Crystal record: Hf2PtCu (P4/mmm)

This crystal was built from Ti2PtCu (P4/mmm; itself made from CuZr by substitution) by replacing Ti by Hf.

VASP relaxed the cell in PBEsol, with PBE PAW potentials (Cu, Hf_pv, Pt), a 500 eV cutoff, Gaussian smearing of 0.1 eV. A copy was also relaxed with the machine-learned potential MACE-MPA-0.

Computing times, on virtual CPUs of a shared server
Method | k-points | One run
PBEsol (VASP) | 12×12×7 | not given
r2SCAN (GPAW) | 12×12×7 | 81 s on 6 CPUs
MACE-MPA-0 | n/a | under 1 s on 1 CPU
One run is the wall time to compute the 4-atom cell from scratch, at fixed geometry with those k-points, plus any analysis of its bands, orbitals and charges, which differs between methods.

The density of states is a broadened average over interpolated bands, and can be 20% or more from the value at the Fermi level itself. The Fermi velocity is from interpolated bands, which at times puts it 10 to 20% too low.

{"space_group": "P4/mmm (No. 123)", "abc_angstrom": [3.264, 3.264, 6.379], "angles": [90, 90, 90], "sites": [["Hf", "2h", 0.5, 0.5, 0.2559], ["Cu", "1b", 0, 0, 0.5], ["Pt", "1a", 0, 0, 0]]}

Property | Method and value
Formation energy (eV/atom) | PBEsol gives −0.573, MACE-MPA-0 gives −0.570
Volume per atom (Å³) | PBEsol gives 16.99, MACE-MPA-0 gives 17.82
Bulk modulus (GPa) | MACE-MPA-0 gives 135
Density of states at E_F (states/eV per atom) | PBEsol gives 0.78
Mean Fermi velocity (10⁵ m/s) | PBEsol gives 3.7

It has no band gap in PBEsol.

At 0 K, MACE-MPA-0 finds it unstable, with imaginary vibration in a supercell of 16 atoms (down to 69i cm⁻¹).